Crystal record: Ir7GeSi (P3m1)

Ir7GeSi was built from Pt7GeSi (P3m1; itself made from Cu7Si2 by substitution) by replacing Pt by Ir.

Structure relaxed by PBE in the program VASP. Relaxed separately: the machine-learned potential MACE-MPA-0.

Computing times, on virtual CPUs of a shared server
Method | k-points | One run
PBE (VASP) | 8×8×4 | 73 s on 2 CPUs
MACE-MPA-0 | n/a | under 1 s on 1 CPU
One run is the wall time to compute the 9-atom cell from scratch, at fixed geometry with those k-points, plus any analysis of its bands, orbitals and charges, which differs between methods.

The density of states is a broadened average over interpolated bands, and can be 20% or more from the value at the Fermi level itself.

data_Ir7GeSi
_symmetry_space_group_name_H-M 'P3m1'
_symmetry_Int_Tables_number 156
_cell_length_a 4.242
_cell_length_b 4.242
_cell_length_c 8.845
_cell_angle_alpha 90
_cell_angle_beta 90
_cell_angle_gamma 120
loop_
_atom_site_label
_atom_site_fract_x
_atom_site_fract_y
_atom_site_fract_z
Si1 0.6667 0.3333 0.1115
Ge1 0.3333 0.6667 0.8048
Ir1 0.3333 0.6667 0.2128
Ir2 0.6667 0.3333 0.8502
Ir3 0.3333 0.6667 0.5262
Ir4 0.6667 0.3333 0.3765
Ir5 0 0 0.3945
Ir6 0 0 0.6901
Ir7 0 0 0.0334

At 0 K, MACE-MPA-0 finds no imaginary vibration in a supercell of 36 atoms. In PBE it is unstable against its elements.

Formation energy (eV/atom): PBE gives 0.071, MACE-MPA-0 gives 0.036
Volume per atom (Å³): PBE gives 15.32, MACE-MPA-0 gives 14.95
Bulk modulus (GPa): MACE-MPA-0 gives 263
Density of states at E_F (states/eV per atom): PBE gives 1.02

It has no band gap in PBE, and the states at the Fermi level are mainly Ir d.